Relaxed structures: WB3

In WB3, one B atom in 36 was replaced by C, N or O. All runs used one cell of 48 atoms, in which the atoms and the lattice relaxed.

WB3 (P63/mmc), relaxed in r2SCAN:
{"group": "P6_3/mmc", "cell": {"a": 5.182, "c": 6.297}, "sites": [["B", "12i", 0, 0.3347, 0], ["W", "2b", 0, 0, 0.25], ["W", "2c", "1/3", "2/3", 0.25]]}

WB3 (P63/mmc), relaxed in PBEsol:
{"group": "P6_3/mmc", "cell": {"a": 5.181, "c": 6.252}, "sites": [["B", "12i", 0, 0.3348, 0], ["W", "2b", 0, 0, 0.25], ["W", "2c", "1/3", "2/3", 0.25]]}

WB3 (P63/mmc), relaxed in HSE06:
{"group": "P6_3/mmc", "cell": {"a": 5.171, "c": 6.276}, "sites": [["B", "12i", 0, 0.3345, 0], ["W", "2b", 0, 0, 0.25], ["W", "2c", "1/3", "2/3", 0.25]]}

C substituting for B in WB3 (P63/mmc), 1 in 36, relaxed in r2SCAN:
48
Lattice="-2.5796 -4.47 -6.3264 -5.1595 -0.0024 6.3282 -2.5797 4.4751 -6.3299" pbc="T T T"
W -5.172 -0.004 -11.035
B -4.296 -1.497 -9.473
B -6.889 0.002 -9.495
B -4.295 1.498 -9.487
W -5.167 -0.001 -7.906
B -3.43 -2.991 -6.316
B -6.04 -1.487 -6.326
B -4.293 -1.496 -6.332
C -8.596 0.005 -6.329
B -6.946 0.004 -6.327
B -3.432 0.002 -6.327
B -6.04 1.493 -6.328
B -4.291 1.5 -6.324
B -3.429 2.995 -6.34
W -5.167 0.007 -4.751
W -5.152 2.983 -4.755
W -7.744 -1.486 -4.726
W -2.572 -1.499 -4.749
B -6.875 -2.97 -3.181
B -3.446 -2.971 -3.158
B -6.022 -1.491 -3.163
B -4.298 -1.493 -3.168
B -6.886 0.005 -3.158
B -3.437 0 -3.169
B -1.73 0 -3.168
B -6.021 1.499 -3.166
B -4.297 1.497 -3.163
B -6.873 2.978 -3.17
B -3.445 2.974 -3.159
B -8.593 -0.001 -3.141
W -5.163 -2.98 -1.601
W -5.159 0.001 -1.578
W -7.729 1.501 -1.577
W -2.576 1.488 -1.577
B -6.836 -3.025 0.001
B -6.019 -1.51 0
B -4.295 -1.497 -0.005
B -6.886 0 -0.001
B -3.432 -0.001 0
B -1.723 -0.001 0
B -6.018 1.511 -0.002
B -4.295 1.498 0.004
B -6.834 3.026 -0.001
W -5.16 0 1.581
B -3.433 0.003 3.146
B -6.024 -1.502 3.157
B -6.024 1.496 3.161
W -5.172 0.005 4.706

C substituting for B in WB3 (P63/mmc), 1 in 36, relaxed in PBEsol:
48
Lattice="-2.579 -4.4708 -6.2783 -5.1583 -0.0013 6.2793 -2.5791 4.4736 -6.2802" pbc="T T T"
W -5.167 -0.004 -10.957
B -4.295 -1.498 -9.401
B -6.887 0 -9.423
B -4.294 1.497 -9.413
W -5.166 -0.002 -7.844
B -3.43 -2.99 -6.269
B -6.038 -1.489 -6.278
B -4.292 -1.498 -6.282
C -8.593 0.004 -6.28
B -6.945 0.002 -6.278
B -3.431 0 -6.278
B -6.038 1.492 -6.278
B -4.291 1.499 -6.275
B -3.429 2.991 -6.29
W -7.743 -1.484 -4.693
W -2.572 -1.499 -4.712
W -5.166 0.005 -4.713
W -5.151 2.981 -4.718
B -6.874 -2.97 -3.156
B -3.445 -2.972 -3.135
B -6.022 -1.493 -3.139
B -4.298 -1.495 -3.143
B -8.591 -0.002 -3.116
B -6.885 0.004 -3.133
B -3.435 -0.001 -3.144
B -1.729 -0.001 -3.143
B -6.02 1.499 -3.141
B -4.295 1.496 -3.138
B -6.871 2.977 -3.145
B -3.443 2.973 -3.135
W -5.163 -2.983 -1.586
W -5.158 0.001 -1.567
W -7.728 1.501 -1.565
W -2.576 1.487 -1.564
B -6.835 -3.022 0.005
B -6.019 -1.509 0
B -4.294 -1.498 -0.005
B -6.886 0 -0.001
B -3.43 -0.001 0
B -1.723 -0.001 0
B -6.018 1.511 -0.002
B -4.294 1.498 0.004
B -6.833 3.024 -0.005
W -5.159 0.001 1.567
B -6.022 -1.501 3.134
B -3.432 0.004 3.121
B -6.022 1.496 3.137
W -5.167 0.004 4.677

C substituting for B in WB3 (P63/mmc), 1 in 36, relaxed in HSE06:
48
Lattice="-2.5735 -4.4606 -6.3044 -5.1473 -0.0019 6.3059 -2.5736 4.4646 -6.3073" pbc="T T T"
W -5.157 -0.006 -11.002
B -6.872 0.001 -9.462
B -4.286 1.494 -9.452
B -4.286 -1.493 -9.439
W -5.155 -0.001 -7.876
B -3.423 -2.985 -6.293
B -6.026 -1.484 -6.304
B -4.283 -1.493 -6.309
C -8.577 0.004 -6.307
B -6.929 0.003 -6.305
B -3.424 0.001 -6.304
B -6.026 1.489 -6.306
B -4.282 1.495 -6.301
B -3.422 2.987 -6.318
W -7.728 -1.48 -4.712
W -2.565 -1.496 -4.731
W -5.154 0.007 -4.734
W -5.139 2.976 -4.737
B -6.859 -2.965 -3.17
B -6.008 -1.488 -3.152
B -4.289 -1.49 -3.157
B -3.429 -0.001 -3.157
B -1.725 0 -3.157
B -6.007 1.495 -3.154
B -4.286 1.493 -3.151
B -6.857 2.972 -3.159
B -3.438 -2.967 -3.147
B -8.574 -0.002 -3.129
B -6.87 0.005 -3.146
B -3.435 2.968 -3.148
W -5.153 -2.976 -1.593
W -5.147 0.001 -1.574
W -7.711 1.498 -1.572
W -2.569 1.484 -1.572
B -6.82 -3.016 0.001
B -6.005 -1.505 0
B -4.285 -1.493 -0.005
B -6.87 0 -0.001
B -3.424 -0.001 -0.001
B -1.718 -0.001 0
B -6.003 1.506 -0.002
B -4.285 1.493 0.004
B -6.818 3.018 -0.001
W -5.148 0 1.574
B -6.009 -1.497 3.147
B -3.426 0.004 3.134
B -6.009 1.491 3.15
W -5.157 0.006 4.695

N substituting for B in WB3 (P63/mmc), 1 in 36, relaxed in r2SCAN:
48
Lattice="-2.5769 -4.4524 -6.3504 -5.1564 -0.0117 6.3599 -2.5773 4.4764 -6.3675" pbc="T T T"
W -5.217 0.011 -11.037
B -4.3 -1.49 -9.51
B -6.89 0.021 -9.543
B -4.288 1.5 -9.545
W -5.158 0.013 -7.953
B -4.281 -1.485 -6.369
N -8.529 0.025 -6.374
B -6.945 0.013 -6.356
B -3.426 0.011 -6.357
B -6.046 1.496 -6.365
B -3.414 3.021 -6.387
B -3.417 -3.002 -6.33
B -6.047 -1.468 -6.349
B -4.279 1.509 -6.349
W -2.565 -1.491 -4.78
W -5.161 0.016 -4.772
W -5.155 2.978 -4.786
W -7.726 -1.506 -4.706
B -6.874 -2.955 -3.199
B -3.441 -2.946 -3.161
B -6.007 -1.483 -3.172
B -4.291 -1.476 -3.181
B -8.589 -0.005 -3.154
B -6.88 0.007 -3.172
B -3.437 0.013 -3.194
B -1.734 0 -3.181
B -6.02 1.499 -3.183
B -4.299 1.501 -3.172
B -6.868 2.979 -3.188
B -3.447 2.969 -3.169
W -5.151 -2.941 -1.642
W -5.155 0.006 -1.576
W -7.717 1.506 -1.584
W -2.583 1.487 -1.574
B -6.802 -3.054 -0.016
B -6.015 -1.524 -0.002
B -4.294 -1.497 -0.009
B -6.881 0.002 -0.001
B -3.434 -0.002 0.003
B -1.727 -0.004 0
B -6.01 1.529 -0.004
B -4.291 1.497 0.013
B -6.798 3.056 0.02
W -5.157 -0.004 1.585
B -6.027 -1.517 3.16
B -3.439 -0.001 3.169
B -6.025 1.49 3.175
W -5.214 -0.005 4.681

N substituting for B in WB3 (P63/mmc), 1 in 36, relaxed in PBEsol:
48
Lattice="-2.5767 -4.454 -6.3006 -5.1558 -0.0092 6.3082 -2.5772 4.4731 -6.3142" pbc="T T T"
W -5.213 0.011 -10.958
B -6.889 0.017 -9.468
B -4.288 1.497 -9.467
B -4.301 -1.492 -9.436
W -5.158 0.009 -7.884
B -3.418 -3.001 -6.283
B -6.045 -1.473 -6.298
B -4.281 -1.489 -6.317
N -8.523 0.021 -6.321
B -6.944 0.01 -6.304
B -3.426 0.008 -6.306
B -6.043 1.495 -6.312
B -4.279 1.507 -6.297
B -3.414 3.015 -6.331
W -7.726 -1.5 -4.674
W -2.566 -1.492 -4.741
W -5.161 0.014 -4.734
W -5.154 2.975 -4.747
B -6.875 -2.956 -3.172
B -4.291 -1.48 -3.154
B -3.436 0.01 -3.167
B -1.733 -0.001 -3.153
B -6.021 1.498 -3.157
B -6.867 2.978 -3.161
B -3.441 -2.948 -3.137
B -6.008 -1.486 -3.147
B -8.588 -0.006 -3.128
B -6.88 0.006 -3.145
B -4.299 1.5 -3.146
B -3.447 2.968 -3.143
W -5.15 -2.947 -1.623
W -5.155 0.005 -1.566
W -7.718 1.504 -1.57
W -2.584 1.486 -1.562
B -6.799 -3.059 -0.006
B -6.016 -1.524 -0.001
B -4.295 -1.497 -0.009
B -6.881 0.002 -0.001
B -3.434 -0.002 0.002
B -1.73 -0.003 -0.001
B -6.011 1.529 -0.004
B -4.292 1.497 0.012
B -6.795 3.062 0.008
W -5.158 -0.003 1.572
B -6.026 -1.515 3.136
B -3.438 0.001 3.142
B -6.024 1.492 3.149
W -5.211 -0.006 4.651

N substituting for B in WB3 (P63/mmc), 1 in 36, relaxed in HSE06:
48
Lattice="-2.5697 -4.4427 -6.3305 -5.1431 -0.0101 6.3394 -2.5696 4.4629 -6.3451" pbc="T T T"
W -5.199 0.01 -11.01
B -4.288 -1.487 -9.476
B -6.868 0.016 -9.513
B -4.278 1.493 -9.51
W -5.144 0.011 -7.922
N -8.507 0.022 -6.351
B -3.405 3.01 -6.364
B -3.409 -2.996 -6.309
B -6.031 -1.467 -6.327
B -4.27 -1.483 -6.347
B -6.928 0.011 -6.335
B -3.417 0.009 -6.335
B -6.029 1.49 -6.344
B -4.268 1.502 -6.327
W -2.557 -1.492 -4.763
W -5.148 0.014 -4.757
W -5.138 2.969 -4.77
W -7.71 -1.496 -4.696
B -6.857 -2.951 -3.191
B -5.992 -1.48 -3.162
B -4.281 -1.473 -3.17
B -6.861 0.006 -3.16
B -3.428 0.01 -3.181
B -1.727 0.001 -3.17
B -6.003 1.494 -3.172
B -4.286 1.496 -3.161
B -6.849 2.972 -3.178
B -3.436 2.963 -3.157
B -3.433 -2.942 -3.15
B -8.567 -0.006 -3.139
W -5.141 -2.942 -1.631
W -5.141 0.005 -1.572
W -7.696 1.504 -1.577
W -2.574 1.483 -1.569
B -6.781 -3.048 -0.014
B -5.999 -1.519 -0.002
B -4.283 -1.492 -0.008
B -6.863 0.001 0
B -3.426 -0.003 0.002
B -1.723 -0.004 -0.001
B -5.993 1.523 -0.003
B -4.28 1.491 0.012
B -6.778 3.049 0.019
W -5.144 -0.003 1.578
B -6.01 -1.51 3.151
B -3.43 0.002 3.154
B -6.008 1.486 3.164
W -5.195 -0.005 4.676
